Relaxed structures: MgCd5S3Te3

The amount of Al in MgCd5S3Te3 was varied, by putting it in place of one Cd atom (site 4 of 5) in cells of 24 and 12 atoms. In each cell the atoms and the lattice relaxed.

MgCd5S3Te3 (Pm), relaxed in PBE+D3(BJ) (VASP):
{"group": "Pm", "cell": {"a": 7.486, "b": 4.366, "c": 10.612, "beta": 91.18}, "sites": [["Cd", "1a", 0.0088, 0, 0.9809], ["Cd", "1a", 0.3109, 0, 0.6685], ["Cd", "1a", 0.6924, 0, 0.3664], ["Cd", "1b", 0.1361, 0.5, 0.3055], ["Cd", "1b", 0.481, 0.5, 0.0144], ["Mg", "1b", 0.8673, 0.5, 0.6653], ["S", "1a", 0.9881, 0, 0.7405], ["S", "1b", 0.1513, 0.5, 0.0655], ["S", "1b", 0.8472, 0.5, 0.4351], ["Te", "1a", 0.323, 0, 0.4053], ["Te", "1a", 0.6797, 0, 0.1016], ["Te", "1b", 0.5142, 0.5, 0.751]]}

Al substituting for Cd (site 4 of 5) in MgCd5S3Te3 (Pm), 10% Al, relaxed in PBE (Quantum ESPRESSO):
24
Lattice="-7.6449 -4.4283 -0.0294 7.6449 -4.4283 0.0294 0.0416 -4.4283 10.7599" pbc="T T T"
Cd 0.148 -4.428 0.117
Cd 0.09 -8.857 0.156
Te -3.823 -6.737 2.723
S -0.093 -8.857 2.768
Te 3.822 -6.548 2.753
S 0.157 -4.428 2.854
Cd 2.339 -8.857 3.617
Mg -0.995 -6.676 3.644
Al 2.379 -4.428 3.575
Mg -0.995 -2.18 3.644
S -1.164 -6.641 6.094
S 6.481 -6.644 6.124
Te 2.55 -4.428 6.233
Te 2.532 -8.857 6.42
Cd -2.283 -8.857 6.907
Cd -2.298 -4.428 6.864
Cd 1.091 -11.088 7.386
Cd 1.091 -6.625 7.386
Te 5.199 -8.857 9.743
Te -2.461 -8.857 9.776
S 1.191 -11.095 9.975
S 1.191 -6.619 9.975
Cd 3.663 -11.046 10.616
Cd 3.663 -6.667 10.616

Al substituting for Cd (site 4 of 5) in MgCd5S3Te3 (Pm), 20% Al, relaxed in PBE (Quantum ESPRESSO):
12
Lattice="0 4.5172 0 -7.5493 0 -0.04 0.0564 0 10.6684" pbc="T T T"
Cd -7.373 0 0.061
S -7.424 0 2.805
Te -3.863 2.259 2.757
Al -5.19 0 3.485
Mg -0.927 2.259 3.645
Te -5.059 0 6.143
S -1.189 2.259 6.067
Cd -2.255 0 6.843
Cd -6.455 2.259 7.237
Te -2.437 0 9.708
S -6.38 2.259 9.818
Cd -3.927 2.259 10.495

Al substituting for Cd (site 4 of 5) in MgCd5S3Te3 (Pm), 20% Al, relaxed in PBE+D3(BJ) (VASP):
12
Lattice="0 4.488 0 -7.3659 0 -0.0773 0.1089 0 10.4577" pbc="T T T"
Cd -7.18 0 0.064
S -7.261 0 2.728
Te -3.727 2.244 2.681
Al -5.034 0 3.378
Mg -0.901 2.244 3.53
S -1.141 2.244 5.925
Te -4.921 0 6.014
Cd -2.155 0 6.662
Cd -6.272 2.244 7.083
Te -2.311 0 9.489
S -6.194 2.244 9.626
Cd -3.757 2.244 10.253
